LiMo3S6 (P-3m1)

LiMo3S6 was derived from LiMo3Se6 (P-3m1; itself made from LiTi3Se6 by substitution) by replacing Se by S.

We optimised the atoms and lattice with plane-wave PBE+D3(BJ) in VASP, keeping the symmetry.

Computing times, on virtual CPUs of a shared server
Method | k-points | One run
PBE+D3(BJ) (VASP) | 11×11×2 | 3.4 min on 1 CPU
r2SCAN+rVV10 (VASP) | 11×11×2 | 18 min on 2 CPUs
One run is the wall time to compute the 10-atom cell from scratch, at fixed geometry with those k-points, plus any analysis of its bands, orbitals and charges, which differs between methods.

A machine-learned potential finds that this structure, once disturbed, distorts and gains at least 91 meV per atom. The density of states is a broadened average over interpolated bands, and can be 20% or more from the value at the Fermi level itself. The formation energy's elemental references include the S8 molecule.

The crystal is trigonal, P-3m1 (No. 164), with a = 3.202 Å, c = 17.876 Å. Its sites are Li 1b (0, 0, 1/2); S 2d (1/3, 2/3, 0.4098), 2d (2/3, 1/3, 0.2331), 2d (1/3, 2/3, 0.0872); Mo 1a (0, 0, 0), 2c (0, 0, 0.3197).

Property | PBE+D3(BJ)
Formation energy (eV/atom) | −0.830
Volume per atom (Å³) | 15.87
Density of states at E_F (states/eV per atom) | 0.55

It has no band gap in PBE+D3(BJ), and the states at the Fermi level are mainly Mo d and S p. Local-orbital vdW-DF-C09 in the program SIESTA disagrees on the formation energy, giving −1.057 eV/atom.